Relaxed structures: CdInGaO4

One point defect at a time was put into CdInGaO4: Cd vacancy; In vacancy; Cd-on-In antisite. The perfect cell has 28 atoms. Its lattice was held, and the atoms relaxed.

CdInGaO4 (Imma), relaxed in PBE (VASP):
{"group": "Imma", "cell": {"a": 6.282, "b": 6.499, "c": 9.051}, "sites": [["Cd", "4e", 0, 0.25, 0.1272], ["Ga", "4d", 0.25, 0.25, 0.75], ["In", "4b", 0, 0, 0.5], ["O", "8h", 0, 0.0408, 0.7428], ["O", "8i", 0.23, 0.25, 0.5266]]}

A neutral Cd vacancy in CdInGaO4 (Imma), 28-atom cell, spin-polarized, relaxed in PBE (VASP):
27
Lattice="0 6.2818 0 6.499 0 0 0 0 -9.051" pbc="T T T"
O 1.358 4.711 -9.005
O 5.141 4.711 -9.005
Cd 3.25 1.57 -7.891
O 0 3.305 -7.058
O 0 6.118 -7.058
In 1.626 4.711 -6.79
In 4.873 4.711 -6.79
O 3.25 3.295 -6.554
O 3.25 6.128 -6.554
O 1.894 4.711 -4.58
O 4.605 4.711 -4.58
O 2.048 1.57 -4.454
O 4.451 1.57 -4.454
Ga 3.25 3.199 -4.521
Ga 3.25 6.224 -4.521
Cd 0 4.711 -3.427
O 3.25 0.109 -2.477
O 3.25 3.032 -2.477
In 1.636 1.57 -2.258
In 4.863 1.57 -2.258
O 0 0.136 -2.041
O 0 3.005 -2.041
Cd 3.25 4.711 -1.083
O 1.362 1.57 -0.065
O 5.137 1.57 -0.065
Ga 0 0.002 -0.008
Ga 0 3.139 -0.008

A neutral In vacancy in CdInGaO4 (Imma), 28-atom cell, spin-polarized, relaxed in PBE (VASP):
{"group": "P2/m", "cell": {"a": 6.499, "b": 6.282, "c": 9.051, "beta": 90.0}, "sites": [["Cd", "2m", 0.243, 0, 0.8674], ["Cd", "2n", 0.2361, 0.5, 0.6237], ["Ga", "4o", 0.2549, 0.2484, 0.2494], ["In", "1b", 0, 0.5, 0], ["In", "1e", 0.5, 0.5, 0], ["In", "1g", 0.5, 0, 0.5], ["O", "2m", 0.0607, 0, 0.2402], ["O", "2m", 0.4683, 0, 0.2555], ["O", "2n", 0.0447, 0.5, 0.2412], ["O", "2n", 0.4683, 0.5, 0.24], ["O", "4o", 0.2506, 0.2696, 0.0247], ["O", "4o", 0.2694, 0.2419, 0.4645]]}

A neutral Cd-on-In antisite in CdInGaO4 (Imma), 28-atom cell, spin-polarized, relaxed in PBE (VASP):
{"group": "P2/m", "cell": {"a": 6.499, "b": 6.282, "c": 9.051, "beta": 90.0}, "sites": [["Cd", "1c", 0, 0, 0.5], ["Cd", "2m", 0.248, 0, 0.8723], ["Cd", "2n", 0.2467, 0.5, 0.6269], ["Ga", "4o", 0.2532, 0.2501, 0.2491], ["In", "1b", 0, 0.5, 0], ["In", "1e", 0.5, 0.5, 0], ["In", "1g", 0.5, 0, 0.5], ["O", "2m", 0.0485, 0, 0.25], ["O", "2m", 0.4631, 0, 0.256], ["O", "2n", 0.042, 0.5, 0.2421], ["O", "2n", 0.4626, 0.5, 0.2411], ["O", "4o", 0.2503, 0.2702, 0.0259], ["O", "4o", 0.2587, 0.2355, 0.4695]]}
